Relaxed structures: SnSiGe2

The Si and Sn atoms of SnSiGe2 were arranged in different patterns on the sites that they share. All patterns used one cell of 12 atoms with 6 of these sites, and the atoms and the lattice relaxed.

SnSiGe2 (Cm), Cm order with 61% unlike pairs, relaxed in PBE (VASP):
{"group": "Cm", "cell": {"a": 21.591, "b": 4.162, "c": 7.243, "beta": 109.29}, "sites": [["Ge", "2a", 0.1208, 0, 0.0994], ["Ge", "2a", 0.1287, 0.5, 0.6469], ["Ge", "2a", 0.2852, 0, 0.9393], ["Ge", "2a", 0.2985, 0.5, 0.4824], ["Ge", "2a", 0.4536, 0, 0.808], ["Ge", "2a", 0.4637, 0.5, 0.2731], ["Si", "2a", 0.1663, 0, 0.8322], ["Si", "2a", 0.3329, 0, 0.677], ["Si", "2a", 0.4999, 0.5, 0.9914], ["Sn", "2a", 0.1668, 0.5, 0.3323], ["Sn", "2a", 0.3342, 0.5, 0.1624], ["Sn", "2a", 0.4993, 0, 0.5058]]}

SnSiGe2 (Cm), relaxed in PBE (VASP):
{"group": "Cm", "cell": {"a": 7.224, "b": 4.175, "c": 7.253, "beta": 109.37}, "sites": [["Ge", "2a", 0.1179, 0, 0.3452], ["Ge", "2a", 0.1311, 0.5, 0.8853], ["Si", "2a", 0.0003, 0, 0.9925], ["Sn", "2a", 0.0002, 0.5, 0.4925]]}

SnSiGe2 (Cm), Cm order with 44% unlike pairs, relaxed in PBE (VASP):
{"group": "Cm", "cell": {"a": 21.708, "b": 4.172, "c": 7.239, "beta": 109.45}, "sites": [["Ge", "2a", 0.0341, 0, 0.7102], ["Ge", "2a", 0.0418, 0.5, 0.2157], ["Ge", "2a", 0.2034, 0, 0.5267], ["Ge", "2a", 0.2056, 0.5, 0.0672], ["Ge", "2a", 0.3829, 0.5, 0.8937], ["Ge", "2a", 0.3857, 0, 0.3915], ["Si", "2a", 0.002, 0, 0.0125], ["Si", "2a", 0.0028, 0.5, 0.5088], ["Si", "2a", 0.1629, 0.5, 0.3373], ["Sn", "2a", 0.1634, 0, 0.8385], ["Sn", "2a", 0.3351, 0.5, 0.1807], ["Sn", "2a", 0.3353, 0, 0.6726]]}
